Relaxed structures: Nb4NiGa

One point defect at a time was put into Nb4NiGa: Ga vacancy; Nb vacancy. The perfect cell has 24 atoms. Its lattice was held, and the atoms relaxed.

Nb4NiGa (P4/mcc), relaxed in r2SCAN:
{"group": "P4/mcc", "cell": {"a": 6.268, "c": 4.995}, "sites": [["Ga", "2c", 0.5, 0.5, 0.25], ["Nb", "8m", 0.1456, 0.335, 0], ["Ni", "2a", 0, 0, 0.25]]}

Nb4NiGa (P4/mcc), relaxed in PBEsol:
{"group": "P4/mcc", "cell": {"a": 6.22, "c": 4.961}, "sites": [["Ga", "2c", 0.5, 0.5, 0.25], ["Nb", "8m", 0.1454, 0.3355, 0], ["Ni", "2a", 0, 0, 0.25]]}

Nb4NiGa (P4/mcc), relaxed in r2SCAN+rVV10:
{"group": "P4/mcc", "cell": {"a": 6.251, "c": 4.981}, "sites": [["Ga", "2c", 0.5, 0.5, 0.25], ["Nb", "8m", 0.1458, 0.3351, 0], ["Ni", "2a", 0, 0, 0.25]]}

A neutral Ga vacancy in Nb4NiGa (P4/mcc), 24-atom cell, relaxed in r2SCAN:
{"group": "I422", "cell": {"a": 8.864, "c": 9.989}, "sites": [["Ga", "2b", 0, 0, 0.5], ["Ga", "4e", 0, 0, 0.2417], ["Nb", "16k", 0.0936, 0.2581, 0.8758], ["Nb", "16k", 0.096, 0.2586, 0.3759], ["Ni", "4c", 0, 0.5, 0], ["Ni", "4d", 0, 0.5, 0.25]]}

A neutral Ga vacancy in Nb4NiGa (P4/mcc), 24-atom cell, relaxed in PBEsol:
{"group": "I422", "cell": {"a": 8.796, "c": 9.922}, "sites": [["Ga", "2b", 0, 0, 0.5], ["Ga", "4e", 0, 0, 0.241], ["Nb", "16k", 0.0939, 0.2577, 0.8765], ["Nb", "16k", 0.0962, 0.2585, 0.3755], ["Ni", "4c", 0, 0.5, 0], ["Ni", "4d", 0, 0.5, 0.25]]}

A neutral Ga vacancy in Nb4NiGa (P4/mcc), 24-atom cell, relaxed in r2SCAN+rVV10:
{"group": "I422", "cell": {"a": 8.84, "c": 9.963}, "sites": [["Ga", "2b", 0, 0, 0.5], ["Ga", "4e", 0, 0, 0.2418], ["Nb", "16k", 0.0935, 0.2576, 0.8761], ["Nb", "16k", 0.0959, 0.2585, 0.3758], ["Ni", "4c", 0, 0.5, 0], ["Ni", "4d", 0, 0.5, 0.25]]}

A neutral Nb vacancy in Nb4NiGa (P4/mcc), 24-atom cell, relaxed in r2SCAN:
23
Lattice="6.2678 0 4.9945 0 6.2678 4.9945 0 -6.2678 4.9945" pbc="T T T"
Nb 0.896 -2.06 2.399
Nb 2.074 0.901 2.464
Ni 0.018 -0.028 3.765
Nb 2.145 -0.883 4.995
Nb 4.093 0.902 4.995
Nb 0.954 2.106 4.995
Ga 3.02 -3.15 6.227
Ni 0.018 -0.028 6.224
Ni 6.257 0.081 6.204
Ga 3.19 3.143 6.25
Nb 4.196 -0.909 7.513
Nb 2.074 0.901 7.525
Nb 0.896 -2.06 7.59
Nb 5.334 2.127 7.585
Ga 3.19 -3.125 8.734
Ga 3.02 3.117 8.756
Nb 5.577 -2.295 9.989
Nb 2.077 -0.947 9.989
Nb 4.231 0.911 9.989
Nb 5.253 4.16 9.989
Nb 5.334 2.127 12.393
Nb 4.196 -0.909 12.465
Ni 6.257 0.081 13.774

A neutral Nb vacancy in Nb4NiGa (P4/mcc), 24-atom cell, relaxed in PBEsol:
23
Lattice="6.2199 0 4.9612 0 6.2199 4.9612 0 -6.2199 4.9612" pbc="T T T"
Nb 0.884 -2.042 2.379
Nb 2.074 0.888 2.465
Ni 0.015 -0.028 3.74
Nb 2.129 -0.874 4.961
Nb 4.055 0.899 4.961
Nb 0.945 2.088 4.961
Ga 2.986 -3.133 6.184
Ni 0.015 -0.028 6.183
Ni 6.213 0.092 6.162
Ga 3.165 3.125 6.207
Nb 0.884 -2.042 7.543
Nb 4.167 -0.905 7.457
Nb 2.074 0.888 7.457
Nb 5.294 2.112 7.535
Ga 3.165 -3.095 8.676
Ga 2.986 3.087 8.699
Nb 5.548 -2.295 9.922
Nb 2.065 -0.929 9.922
Nb 4.185 0.898 9.922
Nb 5.213 4.133 9.922
Nb 5.294 2.112 12.31
Nb 4.167 -0.905 12.388
Ni 6.213 0.092 13.683

A neutral Nb vacancy in Nb4NiGa (P4/mcc), 24-atom cell, relaxed in r2SCAN+rVV10:
23
Lattice="6.2511 0 4.9814 0 6.2511 4.9814 0 -6.2511 4.9814" pbc="T T T"
Nb 0.895 -2.055 2.392
Nb 2.069 0.902 2.458
Ni 0.017 -0.029 3.755
Nb 2.139 -0.88 4.981
Nb 4.083 0.903 4.981
Nb 0.953 2.1 4.981
Ga 3.008 -3.144 6.21
Ni 0.017 -0.029 6.208
Ni 6.241 0.085 6.187
Ga 3.182 3.137 6.233
Nb 4.184 -0.907 7.491
Nb 2.069 0.902 7.505
Nb 0.895 -2.055 7.571
Nb 5.319 2.122 7.563
Ga 3.182 -3.114 8.712
Ga 3.008 3.107 8.734
Nb 5.572 -2.303 9.963
Nb 2.072 -0.943 9.963
Nb 4.217 0.907 9.963
Nb 5.238 4.149 9.963
Nb 4.184 -0.907 12.435
Nb 5.319 2.122 12.363
Ni 6.241 0.085 13.739
